Relaxed structures: PbSn4SeTe4

In PbSn4SeTe4, a fraction x of the Se atoms was replaced by S. Every composition used one cell of 20 atoms with 2 of these sites, and the atoms and the lattice relaxed.

PbSn4SeTe4 (I4/mmm), relaxed in r2SCAN (VASP):
{"group": "I4/mmm", "cell": {"a": 4.463, "c": 31.968}, "sites": [["Pb", "2a", 0, 0, 0], ["Se", "2b", 0, 0, 0.5], ["Sn", "4e", 0, 0, 0.2008], ["Sn", "4e", 0, 0, 0.4037], ["Te", "4e", 0, 0, 0.1007], ["Te", "4e", 0, 0, 0.3011]]}

PbSn4SeTe4 (I4/mmm), relaxed in PBEsol (GPAW):
{"group": "I4/mmm", "cell": {"a": 4.398, "c": 31.5}, "sites": [["Pb", "2a", 0, 0, 0], ["Se", "2b", 0, 0, 0.5], ["Sn", "4e", 0, 0, 0.201], ["Sn", "4e", 0, 0, 0.4037], ["Te", "4e", 0, 0, 0.101], ["Te", "4e", 0, 0, 0.3013]]}

PbSn4SeTe4 (I4/mmm), relaxed in rev-vdW-DF2 (CP2K):
{"group": "I4/mmm", "cell": {"a": 4.522, "c": 32.427}, "sites": [["Pb", "2a", 0, 0, 0], ["Se", "2b", 0, 0, 0.5], ["Sn", "4e", 0, 0, 0.2011], ["Sn", "4e", 0, 0, 0.4039], ["Te", "4e", 0, 0, 0.1007], ["Te", "4e", 0, 0, 0.3012]]}

Pb2Sn8SeSTe8 (Cmmm), relaxed in PBEsol (GPAW):
{"group": "Cmmm", "cell": {"a": 6.206, "b": 31.387, "c": 6.206}, "sites": [["Pb", "2a", 0, 0, 0], ["Pb", "2c", 0, 0.5, 0.5], ["S", "2b", 0, 0.5, 0], ["Se", "2d", 0, 0, 0.5], ["Sn", "4i", 0, 0.2017, 0], ["Sn", "4i", 0, 0.4073, 0], ["Sn", "4j", 0, 0.0967, 0.5], ["Sn", "4j", 0, 0.2993, 0.5], ["Te", "4i", 0, 0.1009, 0], ["Te", "4i", 0, 0.3022, 0], ["Te", "4j", 0, 0.1989, 0.5], ["Te", "4j", 0, 0.3993, 0.5]]}

Pb2Sn8SeSTe8 (Cmmm), relaxed in rev-vdW-DF2 (CP2K):
{"group": "Cmmm", "cell": {"a": 6.38, "b": 32.319, "c": 6.38}, "sites": [["Pb", "2a", 0, 0, 0], ["Pb", "2c", 0, 0.5, 0.5], ["S", "2b", 0, 0.5, 0], ["Se", "2d", 0, 0, 0.5], ["Sn", "4i", 0, 0.2019, 0], ["Sn", "4i", 0, 0.4075, 0], ["Sn", "4j", 0, 0.0966, 0.5], ["Sn", "4j", 0, 0.2992, 0.5], ["Te", "4i", 0, 0.1006, 0], ["Te", "4i", 0, 0.302, 0], ["Te", "4j", 0, 0.1989, 0.5], ["Te", "4j", 0, 0.3996, 0.5]]}

PbSn4STe4 (I4/mmm), relaxed in r2SCAN (VASP):
{"group": "I4/mmm", "cell": {"a": 4.443, "c": 31.745}, "sites": [["Pb", "2a", 0, 0, 0], ["S", "2b", 0, 0, 0.5], ["Sn", "4e", 0, 0, 0.2014], ["Sn", "4e", 0, 0, 0.4069], ["Te", "4e", 0, 0, 0.1001], ["Te", "4e", 0, 0, 0.3016]]}

PbSn4STe4 (I4/mmm), relaxed in PBEsol (GPAW):
{"group": "I4/mmm", "cell": {"a": 4.379, "c": 31.269}, "sites": [["Pb", "2a", 0, 0, 0], ["S", "2b", 0, 0, 0.5], ["Sn", "4e", 0, 0, 0.2015], ["Sn", "4e", 0, 0, 0.4068], ["Te", "4e", 0, 0, 0.1006], ["Te", "4e", 0, 0, 0.3021]]}

PbSn4STe4 (I4/mmm), relaxed in rev-vdW-DF2 (CP2K):
{"group": "I4/mmm", "cell": {"a": 4.501, "c": 32.203}, "sites": [["Pb", "2a", 0, 0, 0], ["S", "2b", 0, 0, 0.5], ["Sn", "4e", 0, 0, 0.2016], ["Sn", "4e", 0, 0, 0.4069], ["Te", "4e", 0, 0, 0.1003], ["Te", "4e", 0, 0, 0.302]]}
